Cubic Zn3NCl3 from first principles

Zn3NCl3 was derived from Mg3NCl3 (Pm-3m; itself made from Mg3NF3 by substitution) by replacing Mg by Zn.

Method
Structure relaxed by PBEsol in the program Quantum ESPRESSO. Also run on that structure: r2SCAN (VASP). Relaxed separately: PW91+U (VASP; U = 4.5 eV on Mn d, U = 6.2 eV on Ni d, U = 5 eV on Zn d) and the machine-learned potential PET-OMat-S.

Computing times, on virtual CPUs of a shared server
Method | k-points | One run
PBEsol (Quantum ESPRESSO) | 7×7×7 | 83 s on 2 CPUs
PW91+U (VASP) | 7×7×7 | not given
r2SCAN (VASP) | 7×7×7 | not given
PET-OMat-S | n/a | under 1 s on 1 CPU
One run is the wall time to compute the 7-atom cell from scratch, at fixed geometry with those k-points, plus any analysis of its bands, orbitals and charges, which differs between methods.

A machine-learned potential finds that this structure, once disturbed, distorts and gains at least 470 meV per atom. The density of states is a broadened average over interpolated bands, and can be 20% or more from the value at the Fermi level itself. The orbitals' densities at the program's own Fermi level add up to more than the PBEsol density of states. Two such values in three are over 10% too low, and some by half.

Properties
Property | Method and value
Band gap (eV) | PBEsol gives 0.00, PW91+U gives 0.24, r2SCAN gives 0.43
Formation energy (eV/atom) | PBEsol gives −0.351, PET-OMat-S gives −0.396
Volume per atom (Å³) | PBEsol gives 15.67, PW91+U gives 16.05, PET-OMat-S gives 16.73
Bulk modulus (GPa) | PET-OMat-S gives 68
Density of states at E_F (states/eV per atom) | PBEsol gives 0.03

It has no band gap in PBEsol, and the states at the Fermi level are mainly N p and Zn s.

Stability
At 0 K, PET-OMat-S finds it unstable, with imaginary vibration at the zone centre (down to 186i cm⁻¹).

Structure
The crystal is cubic (Pm-3m). Its primitive cell in POSCAR format:
Zn3NCl3
1.0
4.7869 0 0
0 4.7869 0
0 0 4.7869
N Zn Cl
1 3 3
Direct
0.5 0.5 0.5
0.5 0 0.5
0.5 0.5 0
0 0.5 0.5
0 0.5 0
0 0 0.5
0.5 0 0